Computed properties of HgMg2SSe2 (Imm2)

This crystal was derived from HgZn2SSe2 (Imm2; itself made from ZnSe by substitution) by replacing Zn by Mg.

How was it computed?
PBE: plane-wave DFT (VASP), gave the structure
MACE-MPA-0: machine-learned potential, relaxed for itself

Computing times, on virtual CPUs of a shared server
Method | k-points | One run
PBE (VASP) | 10×10×10 | 2.6 min on 6 CPUs
MACE-MPA-0 | n/a | under 1 s on 1 CPU
One run is the wall time to compute the 6-atom cell from scratch, at fixed geometry with those k-points, plus any analysis of its bands, orbitals and charges, which differs between methods.

Spin-orbit coupling is left out of the properties listed below, though the crystal holds Hg. The formation energy's elemental references include the S8 molecule.

Where are the atoms?
The crystal is orthorhombic (Imm2). Its primitive cell in fractional coordinates:
a, b, c = 4.247, 4.259, 9.386 Å; α, β, γ = 103.12°, 76.92°, 90°
S 0.9092 0.5908 0.1816
Mg 0.3369 0.6631 0.3262
Mg 0.6698 0.3302 0.6604
Se 0.2533 0.2467 0.4935
Se 0.5869 0.9131 0.8263
Hg 0.994 0.006 0.012

Hg has 2 S at 2.61 and 2 Se at 2.69 Å.

What does the calculation predict?
Band gap (eV): PBE gives 1.12
Formation energy (eV/atom): PBE gives −0.907, MACE-MPA-0 gives −0.911
Volume per atom (Å³): PBE gives 26.81, MACE-MPA-0 gives 27.15
Bulk modulus (GPa): MACE-MPA-0 gives 46

In PBE the gap is direct; the valence edge is mainly Se p.

What is known of its stability?
At 0 K, MACE-MPA-0 finds no imaginary vibration in a supercell of 24 atoms.